Relaxed structures: FeCd13

A uniaxial stress strained FeCd13 along [010]. Positive strain is tensile. The atoms and the rest of the lattice relaxed, so that the only stress is the imposed one.

FeCd13 (C2/m), -3% uniaxial strain along [010], spin-polarized, relaxed in PBEsol:
{"group": "C2/m", "cell": {"a": 11.963, "b": 8.161, "c": 5.813, "beta": 101.64}, "sites": [["Cd", "2a", 0, 0, 0], ["Cd", "4i", 0.1159, 0.5, 0.9403], ["Cd", "4i", 0.2211, 0, 0.3739], ["Cd", "8j", 0.0753, 0.2971, 0.3238], ["Cd", "8j", 0.1747, 0.1798, 0.7971], ["Fe", "2c", 0, 0, 0.5]]}

FeCd13 (C2/m), -1.5% uniaxial strain along [010], spin-polarized, relaxed in PBEsol:
{"group": "C2/m", "cell": {"a": 11.891, "b": 8.287, "c": 5.766, "beta": 101.63}, "sites": [["Cd", "2a", 0, 0, 0], ["Cd", "4i", 0.1158, 0.5, 0.9389], ["Cd", "4i", 0.2226, 0, 0.3774], ["Cd", "8j", 0.0756, 0.2942, 0.3207], ["Cd", "8j", 0.1744, 0.1797, 0.7983], ["Fe", "2c", 0, 0, 0.5]]}

FeCd13 (C2/m), +1.5% uniaxial strain along [010], spin-polarized, relaxed in PBEsol:
{"group": "C2/m", "cell": {"a": 11.748, "b": 8.539, "c": 5.686, "beta": 101.02}, "sites": [["Cd", "2a", 0, 0, 0], ["Cd", "4i", 0.115, 0.5, 0.938], ["Cd", "4i", 0.2259, 0, 0.383], ["Cd", "8j", 0.0755, 0.2867, 0.3136], ["Cd", "8j", 0.1747, 0.1798, 0.7986], ["Fe", "2c", 0, 0, 0.5]]}

FeCd13 (C2/m), +3% uniaxial strain along [010], spin-polarized, relaxed in PBEsol:
{"group": "C2/m", "cell": {"a": 11.681, "b": 8.666, "c": 5.656, "beta": 100.92}, "sites": [["Cd", "2a", 0, 0, 0], ["Cd", "4i", 0.1147, 0.5, 0.938], ["Cd", "4i", 0.2277, 0, 0.3866], ["Cd", "8j", 0.0756, 0.2833, 0.3103], ["Cd", "8j", 0.1747, 0.18, 0.7989], ["Fe", "2c", 0, 0, 0.5]]}

FeCd13 (C2/m), +3% uniaxial strain along [010], other dimensions held, spin-polarized, relaxed in PBEsol:
{"group": "C2/m", "cell": {"a": 11.829, "b": 8.666, "c": 5.722, "beta": 101.37}, "sites": [["Cd", "2a", 0, 0, 0], ["Cd", "4i", 0.1152, 0.5, 0.9402], ["Cd", "4i", 0.2278, 0, 0.3862], ["Cd", "8j", 0.0752, 0.2834, 0.3112], ["Cd", "8j", 0.1743, 0.1799, 0.7985], ["Fe", "2c", 0, 0, 0.5]]}
